Computed properties of MoNb2Si2 (P4/mbm)

This crystal was built from TaNb2Si2 (P4/mbm) by replacing Ta by Mo.

Method
The DFT code relaxed the cell in r2SCAN, with the DFT code's soft PAW datasets, plane waves to 500 eV, Gaussian smearing of 0.1 eV. A copy was also relaxed with the hybrid HISS and PBEsol.

Computing times, on virtual CPUs of a shared AMD EPYC server
Method | k-points | One run
r2SCAN | 5×5×9 | 40 s on 1 CPU
PBEsol | 5×5×9 | 19 s on 1 CPU
HISS | 5×5×9 | 78 s on 4 CPUs
One run is the wall time to compute the 10-atom cell from scratch, at fixed geometry with those k-points, plus any analysis of its bands, orbitals and charges, which differs between methods.

The resistivity is only the part that phonons cause in a perfect, ordered crystal, by the Boltzmann equation with harmonic phonons and no thermal expansion. In tests, half of 74 compounds measured 1.1 to 2 times r2SCAN's value, or 1.2 to 2.1 times PBEsol's, in part from their defects. A quarter measured more, carbides often several times as much, and a few about a third less than was computed. The mean over directions is the inverse of the mean conductivity, and is near a polycrystal's value. HISS tends to make a metal's bands too wide and its moments too large, so a GGA is often nearer to measurement. HISS is a doubly range-separated hybrid on PBE, with exact exchange only at middle range.

Structure
data_MoNb2Si2
_symmetry_space_group_name_H-M 'P4/mbm'
_symmetry_Int_Tables_number 127
_cell_length_a 6.587
_cell_length_b 6.587
_cell_length_c 3.531
_cell_angle_alpha 90
_cell_angle_beta 90
_cell_angle_gamma 90
loop_
_atom_site_label
_atom_site_fract_x
_atom_site_fract_y
_atom_site_fract_z
Si1 0.1299 0.3701 0
Nb1 0.3301 0.1699 0.5
Mo1 0 0 0

Stability
At 0 K, r2SCAN finds no imaginary vibration in a supercell of 160 atoms.

Properties
Method | Formation energy (eV/atom) | Volume per atom (Å³) | Resistivity from phonons at 300 K (mean over directions), in μΩ cm | Bulk modulus (GPa)
r2SCAN | −0.596 | 15.32 | 41.0 | n/a
HISS | n/a | 14.99 | n/a | n/a
PBEsol | −0.616 | 15.09 | 40.2 | 219

It has no band gap in r2SCAN, and the states at the Fermi level are mainly Nb d and Mo d. It has none in HISS either.